Relaxed structures: LaYAl6

Films of LaYAl6 with (11-20) faces were cut to different thicknesses. Each has the bulk's composition, and bare surfaces. The in-plane lattice was held at the bulk's, and all atoms relaxed.

The (11-20) surface of LaYAl6 (P-6m2), 6.4 Å film, relaxed in PBEsol:
16
Lattice="4.5663 0 0 0 11.1346 0 0 0 19.0196" pbc="T T F"
Al 1.142 4.827 6.588
Al 3.425 6.476 6.658
La 1.142 1.807 7.793
Al 3.425 3.983 7.801
Al 1.142 7.221 7.965
Y 3.425 9.177 8.144
Al 1.142 4.734 9.317
Al 3.425 6.314 9.38
Al 3.425 0.746 9.64
Al 1.142 10.302 9.703
Y 3.425 3.609 10.875
Al 1.142 1.653 11.054
La 1.142 7.374 11.227
Al 3.425 9.55 11.218
Al 3.425 0.909 12.361
Al 1.142 10.394 12.432

The (11-20) surface of LaYAl6 (P-6m2), 9.6 Å film, relaxed in PBEsol:
24
Lattice="4.5663 0 0 0 11.1346 0 0 0 22.2349" pbc="T T F"
Al 1.142 4.787 6.606
Al 3.425 6.434 6.619
La 1.142 1.837 7.874
Al 3.425 3.971 7.852
Al 1.142 7.184 7.864
Y 3.425 9.187 8.138
Al 3.425 6.277 9.324
Al 1.142 4.729 9.355
Al 3.425 0.826 9.717
Al 1.142 10.374 9.716
Al 1.142 1.67 11.117
Y 3.425 3.689 11.117
La 1.142 7.452 11.117
Al 3.425 9.591 11.117
Al 3.425 0.826 12.517
Al 1.142 10.374 12.519
Al 1.142 4.729 12.88
Al 3.425 6.277 12.911
Y 3.425 9.187 14.097
La 1.142 1.837 14.361
Al 3.425 3.971 14.383
Al 1.142 7.184 14.371
Al 1.142 4.787 15.629
Al 3.425 6.434 15.616

The (11-20) surface of LaYAl6 (P-6m2), 12.9 Å film, relaxed in PBEsol:
32
Lattice="4.5663 0 0 0 11.1346 0 0 0 25.4503" pbc="T T F"
Al 1.142 4.775 6.585
Al 3.425 6.406 6.607
La 1.142 1.826 7.86
Al 3.425 3.954 7.867
Al 1.142 7.158 7.88
Y 3.425 9.15 8.175
Al 3.425 6.261 9.326
Al 1.142 4.72 9.351
Al 3.425 0.819 9.713
Al 1.142 10.363 9.74
Al 1.142 1.669 11.064
La 1.142 7.453 11.138
Y 3.425 3.726 11.158
Al 3.425 9.592 11.165
Al 3.425 0.833 12.481
Al 1.142 10.37 12.543
Al 1.142 4.803 12.907
Al 3.425 6.401 12.969
La 1.142 1.886 14.312
Al 3.425 4.025 14.285
Y 3.425 9.293 14.292
Al 1.142 7.237 14.386
Al 1.142 4.796 15.71
Al 3.425 6.387 15.738
Al 3.425 0.694 16.124
Al 1.142 10.287 16.099
Y 3.425 3.583 17.275
Al 1.142 1.59 17.57
La 1.142 7.393 17.59
Al 3.425 9.522 17.583
Al 3.425 0.838 18.843
Al 1.142 10.342 18.866

The (11-20) surface of LaYAl6 (P-6m2), 16.1 Å film, relaxed in PBEsol:
40
Lattice="4.5663 0 0 0 11.1346 0 0 0 28.6656" pbc="T T F"
Al 1.142 4.762 6.594
Al 3.425 6.382 6.613
La 1.142 1.807 7.849
Al 3.425 3.933 7.885
Al 1.142 7.137 7.891
Y 3.425 9.136 8.193
Al 3.425 6.242 9.332
Al 1.142 4.696 9.361
Al 3.425 0.812 9.712
Al 1.142 10.369 9.757
Al 1.142 1.669 11.072
La 1.142 7.446 11.135
Y 3.425 3.714 11.178
Al 3.425 9.59 11.188
Al 3.425 0.844 12.482
Al 1.142 10.375 12.552
Al 1.142 4.795 12.934
Al 3.425 6.392 12.967
La 1.142 1.902 14.333
Al 3.425 4.035 14.333
Al 1.142 7.224 14.333
Y 3.425 9.329 14.333
Al 1.142 4.795 15.731
Al 3.425 6.392 15.699
Al 1.142 10.375 16.113
Al 3.425 0.844 16.184
Y 3.425 3.714 17.487
La 1.142 7.446 17.53
Al 3.425 9.59 17.477
Al 1.142 1.669 17.593
Al 1.142 10.369 18.909
Al 3.425 0.812 18.954
Al 1.142 4.696 19.305
Al 3.425 6.242 19.334
Y 3.425 9.136 20.472
La 1.142 1.807 20.817
Al 3.425 3.933 20.781
Al 1.142 7.137 20.774
Al 1.142 4.762 22.072
Al 3.425 6.382 22.053
